Crystal record: Cs4KCuO2Se (P4/mmm)

The starting structure is a calculated one from the Open Quantum Materials Database.

Method
r2SCAN: meta-GGA DFT (our DFT code), gave the structure
HSE06: hybrid DFT (VASP), at the r2SCAN geometry
PBEsol: plane-wave DFT (our DFT code), relaxed for itself
MACE-MPA-0+D3(BJ): machine-learned potential, relaxed for itself

Computing times, on virtual CPUs of a shared AMD EPYC server
Method | k-points | One run
r2SCAN (our DFT code) | 5×5×3 | 45 s on 1 CPU
PBEsol (our DFT code) | 5×5×3 | 28 s on 1 CPU
MS0 (VASP) | 5×5×3 | not given
r2SCAN+D4 (our DFT code) | 5×5×3 | 30 s on 1 CPU
r2SCANh (VASP) | 3×3×2 | not given
HSE06 (VASP) | 3×3×2 | not given
MACE-MPA-0+D3(BJ) | n/a | under 1 s on 1 CPU
One run is the wall time to compute the 9-atom cell from scratch, at fixed geometry with those k-points, plus any analysis of its bands, orbitals and charges, which differs between methods.

Structure
The crystal is tetragonal (P4/mmm). Its primitive cell in fractional coordinates:
a, b, c = 5.945, 5.945, 8.764 Å; α, β, γ = 90°, 90°, 90°
O 0 0 0.2959
O 0 0 0.7041
K 0 0 0
Cu 0 0 0.5
Se 0.5 0.5 0
Cs 0 0.5 0.2598
Cs 0 0.5 0.7402
Cs 0.5 0 0.2598
Cs 0.5 0 0.7402

Cs has 2 O at 2.99 and 2 Se at 3.74 Å.

Properties
Band gap (eV): r2SCAN gives 1.08, HSE06 gives 2.06, PBEsol gives 0.80
Formation energy (eV/atom): r2SCAN gives −1.190, PBEsol gives −1.067, MACE-MPA-0+D3(BJ) gives −1.117
Volume per atom (Å³): r2SCAN gives 34.42, PBEsol gives 33.22, MACE-MPA-0+D3(BJ) gives 33.93
Bulk modulus (GPa): PBEsol gives 22, MACE-MPA-0+D3(BJ) gives 24
Harmonic-mean electron mass (m_e): r2SCAN gives 0.517, PBEsol gives 0.460
Shear modulus (GPa): PBEsol gives 8, MACE-MPA-0+D3(BJ) gives 11
Debye temperature from elasticity (K): PBEsol gives 145, MACE-MPA-0+D3(BJ) gives 166
Highest TO phonon at Γ (cm⁻¹): r2SCAN gives 618, PBEsol gives 617, MACE-MPA-0+D3(BJ) gives 621

In r2SCAN the gap is nearly direct; the valence edge is mainly O p and Cu d.

Stability
At 0 K, r2SCAN finds a vibration that is very soft or unstable.